Relaxed structures: Mg4YAu5

In Mg4YAu5, one Au atom in 20 (site 1 of 3) was replaced by Zn or Ga. All runs used one cell of 40 atoms, in which the atoms and the lattice relaxed.

Mg4YAu5 (P4/mmm), relaxed in SOGGA11 (VASP) (doubtful: the k-mesh, or the interpolation on it, may be too coarse):
{"group": "P4/mmm", "cell": {"a": 3.381, "c": 16.617}, "sites": [["Au", "1d", 0.5, 0.5, 0.5], ["Au", "2h", 0.5, 0.5, 0.1167], ["Au", "2h", 0.5, 0.5, 0.3094], ["Mg", "2g", 0, 0, 0.2129], ["Mg", "2g", 0, 0, 0.4049], ["Y", "1a", 0, 0, 0]]}

Mg4YAu5 (P4/mmm), relaxed in r2SCAN+rVV10 (our DFT code) (doubtful: the k-mesh, or the interpolation on it, may be too coarse):
{"group": "P4/mmm", "cell": {"a": 3.316, "c": 16.659}, "sites": [["Au", "1d", 0.5, 0.5, 0.5], ["Au", "2h", 0.5, 0.5, 0.1168], ["Au", "2h", 0.5, 0.5, 0.3089], ["Mg", "2g", 0, 0, 0.213], ["Mg", "2g", 0, 0, 0.4046], ["Y", "1a", 0, 0, 0]]}

Zn substituting for Au (site 1 of 3) in Mg4YAu5 (P4/mmm), 1 in 20, relaxed in r2SCAN (our DFT code) (doubtful: the k-mesh, or the interpolation on it, may be too coarse):
{"group": "I4/mmm", "cell": {"a": 6.673, "c": 33.379}, "sites": [["Au", "2a", 0, 0, 0], ["Au", "4c", 0, 0.5, 0], ["Au", "4e", 0, 0, 0.0966], ["Au", "4e", 0, 0, 0.1914], ["Au", "4e", 0, 0, 0.3079], ["Au", "4e", 0, 0, 0.4075], ["Au", "8g", 0, 0.5, 0.0959], ["Au", "8g", 0, 0.5, 0.1916], ["Mg", "16m", 0.2468, 0.2468, 0.0479], ["Mg", "16m", 0.2479, 0.2479, 0.3566], ["Y", "8f", 0.25, 0.25, 0.25], ["Zn", "2b", 0, 0, 0.5]]}

Zn substituting for Au (site 1 of 3) in Mg4YAu5 (P4/mmm), 1 in 20, relaxed in PBEsol (our DFT code) (doubtful: the k-mesh, or the interpolation on it, may be too coarse):
{"group": "I4/mmm", "cell": {"a": 6.642, "c": 33.171}, "sites": [["Au", "2a", 0, 0, 0], ["Au", "4c", 0, 0.5, 0], ["Au", "4e", 0, 0, 0.0967], ["Au", "4e", 0, 0, 0.1919], ["Au", "4e", 0, 0, 0.3075], ["Au", "4e", 0, 0, 0.4071], ["Au", "8g", 0, 0.5, 0.0958], ["Au", "8g", 0, 0.5, 0.192], ["Mg", "16m", 0.2469, 0.2469, 0.048], ["Mg", "16m", 0.2481, 0.2481, 0.3563], ["Y", "8f", 0.25, 0.25, 0.25], ["Zn", "2b", 0, 0, 0.5]]}

Zn substituting for Au (site 1 of 3) in Mg4YAu5 (P4/mmm), 1 in 20, relaxed in SOGGA11 (VASP) (doubtful: the k-mesh, or the interpolation on it, may be too coarse):
{"group": "I4/mmm", "cell": {"a": 6.746, "c": 33.476}, "sites": [["Au", "2a", 0, 0, 0], ["Au", "4c", 0, 0.5, 0], ["Au", "4e", 0, 0, 0.0977], ["Au", "4e", 0, 0, 0.1915], ["Au", "4e", 0, 0, 0.3073], ["Au", "4e", 0, 0, 0.408], ["Au", "8g", 0, 0.5, 0.0961], ["Au", "8g", 0, 0.5, 0.1917], ["Mg", "16m", 0.2446, 0.2446, 0.0483], ["Mg", "16m", 0.2473, 0.2473, 0.3562], ["Y", "8f", 0.25, 0.25, 0.25], ["Zn", "2b", 0, 0, 0.5]]}

Ga substituting for Au (site 1 of 3) in Mg4YAu5 (P4/mmm), 1 in 20, relaxed in r2SCAN (our DFT code) (doubtful: the k-mesh, or the interpolation on it, may be too coarse):
{"group": "I4/mmm", "cell": {"a": 6.689, "c": 33.301}, "sites": [["Au", "2a", 0, 0, 0], ["Au", "4c", 0, 0.5, 0], ["Au", "4e", 0, 0, 0.0968], ["Au", "4e", 0, 0, 0.1914], ["Au", "4e", 0, 0, 0.3079], ["Au", "4e", 0, 0, 0.4067], ["Au", "8g", 0, 0.5, 0.0955], ["Au", "8g", 0, 0.5, 0.1915], ["Ga", "2b", 0, 0, 0.5], ["Mg", "16m", 0.2463, 0.2463, 0.048], ["Mg", "16m", 0.2479, 0.2479, 0.3566], ["Y", "8f", 0.25, 0.25, 0.25]]}

Ga substituting for Au (site 1 of 3) in Mg4YAu5 (P4/mmm), 1 in 20, relaxed in PBEsol (our DFT code) (doubtful: the k-mesh, or the interpolation on it, may be too coarse):
{"group": "I4/mmm", "cell": {"a": 6.655, "c": 33.13}, "sites": [["Au", "2a", 0, 0, 0], ["Au", "4c", 0, 0.5, 0], ["Au", "4e", 0, 0, 0.0972], ["Au", "4e", 0, 0, 0.1918], ["Au", "4e", 0, 0, 0.3074], ["Au", "4e", 0, 0, 0.4064], ["Au", "8g", 0, 0.5, 0.0957], ["Au", "8g", 0, 0.5, 0.192], ["Ga", "2b", 0, 0, 0.5], ["Mg", "16m", 0.2459, 0.2459, 0.0483], ["Mg", "16m", 0.2479, 0.2479, 0.3562], ["Y", "8f", 0.25, 0.25, 0.25]]}

Ga substituting for Au (site 1 of 3) in Mg4YAu5 (P4/mmm), 1 in 20, relaxed in SOGGA11 (VASP) (doubtful: the k-mesh, or the interpolation on it, may be too coarse):
{"group": "I4/mmm", "cell": {"a": 6.755, "c": 33.448}, "sites": [["Au", "2a", 0, 0, 0], ["Au", "4c", 0, 0.5, 0], ["Au", "4e", 0, 0, 0.0978], ["Au", "4e", 0, 0, 0.1914], ["Au", "4e", 0, 0, 0.3074], ["Au", "4e", 0, 0, 0.4067], ["Au", "8g", 0, 0.5, 0.0958], ["Au", "8g", 0, 0.5, 0.1917], ["Ga", "2b", 0, 0, 0.5], ["Mg", "16m", 0.2445, 0.2445, 0.0485], ["Mg", "16m", 0.2474, 0.2474, 0.3562], ["Y", "8f", 0.25, 0.25, 0.25]]}

Ga substituting for Au (site 1 of 3) in Mg4YAu5 (P4/mmm), 1 in 20, relaxed in r2SCAN+rVV10 (our DFT code) (doubtful: the k-mesh, or the interpolation on it, may be too coarse):
{"group": "I4/mmm", "cell": {"a": 6.657, "c": 33.161}, "sites": [["Au", "2a", 0, 0, 0], ["Au", "4c", 0, 0.5, 0], ["Au", "4e", 0, 0, 0.0968], ["Au", "4e", 0, 0, 0.1912], ["Au", "4e", 0, 0, 0.3081], ["Au", "4e", 0, 0, 0.4064], ["Au", "8g", 0, 0.5, 0.0956], ["Au", "8g", 0, 0.5, 0.1914], ["Ga", "2b", 0, 0, 0.5], ["Mg", "16m", 0.2465, 0.2465, 0.0481], ["Mg", "16m", 0.248, 0.248, 0.3566], ["Y", "8f", 0.25, 0.25, 0.25]]}
